Crystal record: Hf3RuIn2 (P4/mmm)

This crystal was modelled from Hf3RuZn2 (P4/mmm) by replacing Zn by In.

The geometry is from r2SCAN (our DFT code, 500 eV cutoff) under symmetry constraints. Values from PBEsol (our DFT code) follow a separate relaxation.

Computing times, on virtual CPUs of a shared AMD EPYC server
Method | k-points | One run
r2SCAN (our DFT code) | 11×11×4 | 46 s on 1 CPU
PBEsol (our DFT code) | 11×11×4 | 35 s on 1 CPU
LAK (VASP) | 11×11×4 | not given
TM (VASP) | 11×11×4 | not given
HSE06 (our DFT code) | 9×9×3 | 40 s on 4 CPUs
HISS+SOC (our DFT code) | 9×9×3 | 74 s on 16 CPUs
One run is the wall time to compute the 6-atom cell from scratch, at fixed geometry with those k-points, plus any analysis of its bands, orbitals and charges, which differs between methods.

The cell's proportions changed by 31% as it relaxed. The plasma energy is the unscreened one, from the bands' slopes on the Fermi surface, which was sampled on a fine grid of its own, and not on the k-mesh. It is not the plasmon's energy, which is shifted by transitions between bands. Among metals that have been measured, Drude fits to optical data mostly come within 10% of such values for simple and noble metals. They are up to about 40% lower for transition metals and their compounds, and lower still for strongly correlated ones. The mean over directions is a root mean square. Spin-orbit coupling can matter with Hf: in tests on metals with 5d elements, it lowered the plasma energy by 5% typically and 17% at most. The resistivity is only the part that phonons cause in a perfect, ordered crystal, by the Boltzmann equation with harmonic phonons and no thermal expansion. In tests, half of 74 compounds measured 1.1 to 2 times r2SCAN's value, or 1.2 to 2.1 times PBEsol's, in part from their defects. A quarter measured more, carbides often several times as much, and a few about a third less than was computed. Spin-orbit coupling is left out, and can matter with Hf: in tests with Ta, W, Re, Ir and Pt, leaving it out put the resistivity 4 to 36% low. With a mean free path under about 3 nm a real metal's resistivity begins to saturate. That is left out, and may be why PBEsol puts titanium's and vanadium's about 25% high. Vanadium's is 60% high in r2SCAN, which makes its coupling too strong. The mean over directions is the inverse of the mean conductivity, and is near a polycrystal's value.

The crystal is tetragonal (P4/mmm). Its primitive cell in POSCAR format:
Hf3RuIn2
1.0
3.1218 0 0
0 3.1218 0
0 0 12.3805
In Ru Hf
2 1 3
Direct
0.5 0.5 0.1782
0.5 0.5 0.8218
0.5 0.5 0.5
0 0 0
0 0 0.3651
0 0 0.6349

At 0 K, r2SCAN finds no imaginary vibration in a supercell of 192 atoms.

Method | Formation energy (eV/atom) | Volume per atom (Å³) | Resistivity from phonons at 300 K (mean over directions), in μΩ cm | Drude plasma energy (mean over directions), in eV
r2SCAN | −0.389 | 20.11 | 94.2 | 3.46
PBEsol | −0.350 | 19.64 | 73.0 | 3.57

It has no band gap in r2SCAN, and the states at the Fermi level are mainly Hf d. It has none in HSE06 or HISS+SOC either. Local-orbital vdW-DF2 in the program SIESTA disagrees on the formation energy, giving −0.168 eV/atom.